Crystal record: Be2Ge2PBi3 (C2)

This crystal was built from Be2Ge2PAs3 (C2) by replacing As by Bi.

Method
r2SCAN: meta-GGA DFT, gave the structure
HSE06: hybrid DFT, relaxed for itself
PBEsol: plane-wave DFT, relaxed for itself
PET-OMat-S: machine-learned potential, relaxed for itself

Computing times, on virtual CPUs of a shared AMD EPYC server
Method | k-points | One run
r2SCAN | 8×8×8 | 3.8 min on 1 CPU
PBEsol | 8×8×8 | 2.2 min on 1 CPU
r2SCAN+D3(BJ) | 8×8×8 | 2.6 min on 1 CPU
HSE06 | 8×8×8 | 2 min on 12 CPUs
PET-OMat-S | n/a | under 1 s on 1 CPU
One run is the wall time to compute the 8-atom cell from scratch, at fixed geometry with those k-points, plus any analysis of its bands, orbitals and charges, which differs between methods.

Spin-orbit coupling is left out of the properties listed below, though the crystal holds Bi. The formation energy's elemental references include orthorhombic P. The density of states is a broadened average over interpolated bands, and can be 20% or more from the value at the Fermi level itself.

Structure
The crystal is monoclinic (C2). Its primitive cell in fractional coordinates:
a, b, c = 7.171, 7.171, 5.825 Å; α, β, γ = 113.96°, 113.96°, 48.28°
Be 0.0895 0.133 0.8266
Be 0.867 0.9105 0.1734
P 0.7787 0.2213 0.5
Ge 0.6556 0.583 0.3926
Ge 0.417 0.3444 0.6074
Bi 0.234 0.766 0
Bi 0.0081 0.4938 0.2094
Bi 0.5062 0.9919 0.7906

Properties
Property | r2SCAN | HSE06 | PBEsol | PET-OMat-S
Band gap (eV) | 0.06 | 0.32 | 0.00 | n/a
Formation energy (eV/atom) | 0.120 | 0.108 | 0.155 | 0.157
Volume per atom (Å³) | 25.03 | 24.78 | 24.61 | 25.77
Bulk modulus (GPa) | n/a | n/a | n/a | 50
Density of states within 0.4 eV of E_F (states/eV per atom) | n/a | n/a | 0.11 | n/a

Stability
At 0 K, r2SCAN finds no imaginary vibration at the zone centre. In r2SCAN it is unstable against its elements.